Tetragonal PbTi2NbO6 from first principles

PbTi2NbO6 was built from PbTi2SnO6 (P4/mmm; itself made from PbTiO3 by substitution) by replacing Sn by Nb.

Structure relaxed by PBEsol in the program Quantum ESPRESSO. Relaxed separately: the machine-learned potential MACE-MPA-0.

Computing times, on virtual CPUs of a shared server
Method | k-points | One run
PBEsol (Quantum ESPRESSO) | 5×5×8 | 98 s on 6 CPUs
MACE-MPA-0 | n/a | under 1 s on 1 CPU
One run is the wall time to compute the 10-atom cell from scratch, at fixed geometry with those k-points, plus any analysis of its bands, orbitals and charges, which differs between methods.

A machine-learned potential finds that this structure, once disturbed, distorts and gains at least 281 meV per atom. The density of states is a broadened average over interpolated bands, and can be 20% or more from the value at the Fermi level itself.

data_PbTi2NbO6
_symmetry_space_group_name_H-M 'P4/mmm'
_symmetry_Int_Tables_number 123
_cell_length_a 5.501
_cell_length_b 5.501
_cell_length_c 3.766
_cell_angle_alpha 90
_cell_angle_beta 90
_cell_angle_gamma 90
loop_
_atom_site_label
_atom_site_fract_x
_atom_site_fract_y
_atom_site_fract_z
O1 0 0.5 0
O2 0.2323 0.2323 0.5
Ti1 0 0.5 0.5
Nb1 0 0 0
Pb1 0.5 0.5 0

Property | PBEsol | MACE-MPA-0
Formation energy (eV/atom) | −2.070 | −2.170
Volume per atom (Å³) | 11.40 | 12.15
Density of states at E_F (states/eV per atom) | 0.74 | n/a

It has no band gap in PBEsol, and the states at the Fermi level are mainly Nb d and Ti d.

At 0 K, MACE-MPA-0 finds it unstable, with imaginary vibration at the zone centre (down to 257i cm⁻¹).